Relaxed structures: Ta2CSeTe

In Ta2CSeTe, one C atom in 7 was replaced by N, Si or P. All runs used one cell of 35 atoms, in which the atoms and the lattice relaxed.

N substituting for C in Ta2CSeTe (P3m1), 1 in 7, relaxed in r2SCAN+D3(BJ) (VASP):
{"group": "P3", "cell": {"a": 8.905, "c": 9.305}, "sites": [["C", "3d", 0.0464, 0.2369, 0.1157], ["C", "3d", 0.4768, 0.3801, 0.1155], ["N", "1b", "1/3", "2/3", 0.1161], ["Se", "1c", "2/3", "1/3", 0.8043], ["Se", "3d", 0.0964, 0.4772, 0.8064], ["Se", "3d", 0.2381, 0.1913, 0.8051], ["Ta", "1a", 0, 0, 0.9921], ["Ta", "1c", "2/3", "1/3", 0.2329], ["Ta", "3d", 0.0936, 0.4751, 0.2312], ["Ta", "3d", 0.1395, 0.7152, 0.9933], ["Ta", "3d", 0.2379, 0.1905, 0.2332], ["Ta", "3d", 0.4287, 0.1427, 0.9915], ["Te", "1a", 0, 0, 0.4538], ["Te", "3d", 0.1434, 0.7143, 0.453], ["Te", "3d", 0.4285, 0.1414, 0.4527]]}

N substituting for C in Ta2CSeTe (P3m1), 1 in 7, relaxed in rev-vdW-DF2 (VASP):
{"group": "P3", "cell": {"a": 8.906, "c": 9.336}, "sites": [["C", "3d", 0.1433, 0.4297, 0.8845], ["C", "3d", 0.4295, 0.2866, 0.8843], ["N", "1a", 0, 0, 0.884], ["Se", "1b", "1/3", "2/3", 0.1977], ["Se", "3d", 0.0475, 0.8103, 0.196], ["Se", "3d", 0.4753, 0.0952, 0.1969], ["Ta", "1b", "1/3", "2/3", 0.7669], ["Ta", "1c", "2/3", "1/3", 0.0079], ["Ta", "3d", 0.048, 0.8089, 0.7684], ["Ta", "3d", 0.0954, 0.6192, 0.0084], ["Ta", "3d", 0.2414, 0.0483, 0.0069], ["Ta", "3d", 0.4762, 0.0954, 0.7667], ["Te", "1c", "2/3", "1/3", 0.5445], ["Te", "3d", 0.0952, 0.6202, 0.5455], ["Te", "3d", 0.2377, 0.0476, 0.545]]}

Si substituting for C in Ta2CSeTe (P3m1), 1 in 7, relaxed in r2SCAN+D3(BJ) (VASP):
{"group": "P3", "cell": {"a": 9.023, "c": 9.332}, "sites": [["C", "3d", 0.1438, 0.4334, 0.8855], ["C", "3d", 0.432, 0.2867, 0.8873], ["Se", "1c", "2/3", "1/3", 0.1956], ["Se", "3d", 0.0969, 0.6168, 0.1979], ["Se", "3d", 0.2386, 0.0483, 0.1921], ["Si", "1a", 0, 0, 0.8657], ["Ta", "1b", "1/3", "2/3", 0.0068], ["Ta", "1c", "2/3", "1/3", 0.7678], ["Ta", "3d", 0.0508, 0.7978, 0.0125], ["Ta", "3d", 0.096, 0.6196, 0.7669], ["Ta", "3d", 0.2719, 0.0543, 0.7616], ["Ta", "3d", 0.4813, 0.0966, 0.0111], ["Te", "1b", "1/3", "2/3", 0.5491], ["Te", "3d", 0.048, 0.8118, 0.5522], ["Te", "3d", 0.4847, 0.0951, 0.5408]]}

Si substituting for C in Ta2CSeTe (P3m1), 1 in 7, relaxed in rev-vdW-DF2 (VASP):
{"group": "P3", "cell": {"a": 9.027, "c": 9.361}, "sites": [["C", "3d", 0.0463, 0.8122, 0.8877], ["C", "3d", 0.477, 0.1004, 0.8857], ["Se", "1a", 0, 0, 0.1979], ["Se", "3d", 0.1433, 0.4284, 0.194], ["Se", "3d", 0.4303, 0.2837, 0.2], ["Si", "1b", "1/3", "2/3", 0.8637], ["Ta", "1a", 0, 0, 0.7676], ["Ta", "1c", "2/3", "1/3", 0.007], ["Ta", "3d", 0.0802, 0.616, 0.0122], ["Ta", "3d", 0.1142, 0.3929, 0.7612], ["Ta", "3d", 0.2369, 0.051, 0.0114], ["Ta", "3d", 0.4291, 0.2869, 0.7671], ["Te", "1c", "2/3", "1/3", 0.5475], ["Te", "3d", 0.0975, 0.6186, 0.5507], ["Te", "3d", 0.2385, 0.0568, 0.5383]]}

P substituting for C in Ta2CSeTe (P3m1), 1 in 7, relaxed in r2SCAN+D3(BJ) (VASP):
{"group": "P3", "cell": {"a": 9.01, "c": 9.321}, "sites": [["C", "3d", 0.0996, 0.4781, 0.1137], ["C", "3d", 0.2333, 0.1892, 0.1148], ["P", "1c", "2/3", "1/3", 0.1265], ["Se", "1b", "1/3", "2/3", 0.8042], ["Se", "3d", 0.0506, 0.2369, 0.8019], ["Se", "3d", 0.4769, 0.3817, 0.8084], ["Ta", "1a", 0, 0, 0.9926], ["Ta", "1b", "1/3", "2/3", 0.2326], ["Ta", "3d", 0.0486, 0.237, 0.2333], ["Ta", "3d", 0.1471, 0.7168, 0.9895], ["Ta", "3d", 0.4105, 0.1291, 0.989], ["Ta", "3d", 0.4551, 0.3873, 0.2366], ["Te", "1a", 0, 0, 0.4523], ["Te", "3d", 0.1483, 0.7196, 0.4576], ["Te", "3d", 0.4296, 0.1447, 0.4497]]}

P substituting for C in Ta2CSeTe (P3m1), 1 in 7, relaxed in rev-vdW-DF2 (VASP):
{"group": "P3", "cell": {"a": 9.015, "c": 9.35}, "sites": [["C", "3d", 0.045, 0.8116, 0.8865], ["C", "3d", 0.4774, 0.1004, 0.8854], ["P", "1b", "1/3", "2/3", 0.8721], ["Se", "1a", 0, 0, 0.198], ["Se", "3d", 0.1439, 0.4289, 0.1936], ["Se", "3d", 0.4298, 0.2828, 0.2003], ["Ta", "1a", 0, 0, 0.7672], ["Ta", "1c", "2/3", "1/3", 0.0076], ["Ta", "3d", 0.0771, 0.6149, 0.0109], ["Ta", "3d", 0.1206, 0.3998, 0.763], ["Ta", "3d", 0.2365, 0.0499, 0.0107], ["Ta", "3d", 0.4295, 0.2853, 0.7667], ["Te", "1c", "2/3", "1/3", 0.5461], ["Te", "3d", 0.0967, 0.6183, 0.5488], ["Te", "3d", 0.2383, 0.0535, 0.54]]}
